Relaxed structures: Cd2SeTe

In Cd2SeTe, one Cd atom in 14 (next to 3 Se and 1 Te) was replaced by Al or Sb. All runs used one cell of 28 atoms, in which the atoms and the lattice relaxed.

Al substituting for Cd (next to 3 Se and 1 Te) in Cd2SeTe (R3m), 1 in 14, relaxed in PBE:
{"group": "R3", "cell": {"a": 12.002, "c": 22.096}, "sites": [["Al", "3a", 0, 0, 0.0063], ["Cd", "3a", 0, 0, 0.4938], ["Cd", "9b", 0.047, 0.2319, 0.1603], ["Cd", "9b", 0.0541, 0.2405, 0.6709], ["Cd", "9b", 0.1383, 0.7106, 0.0065], ["Cd", "9b", 0.1449, 0.7171, 0.4966], ["Se", "3a", 0, 0, 0.373], ["Se", "9b", 0.0438, 0.2177, 0.0373], ["Se", "9b", 0.1487, 0.7187, 0.3755], ["Te", "3a", 0, 0, 0.884], ["Te", "9b", 0.0425, 0.2374, 0.5409], ["Te", "9b", 0.1417, 0.7154, 0.8764]]}

Sb substituting for Cd (next to 3 Se and 1 Te) in Cd2SeTe (R3m), 1 in 14, relaxed in PBE:
{"group": "R3", "cell": {"a": 12.082, "c": 22.183}, "sites": [["Cd", "3a", 0, 0, 0.5067], ["Cd", "9b", 0.039, 0.8072, 0.665], ["Cd", "9b", 0.0457, 0.815, 0.171], ["Cd", "9b", 0.141, 0.4254, 0.5052], ["Cd", "9b", 0.1473, 0.4371, 0.9973], ["Sb", "3a", 0, 0, 0.968], ["Se", "3a", 0, 0, 0.6276], ["Se", "9b", 0.0453, 0.8087, 0.2924], ["Se", "9b", 0.1282, 0.4093, 0.6264], ["Te", "3a", 0, 0, 0.117], ["Te", "9b", 0.0479, 0.8097, 0.7938], ["Te", "9b", 0.1455, 0.4286, 0.1257]]}
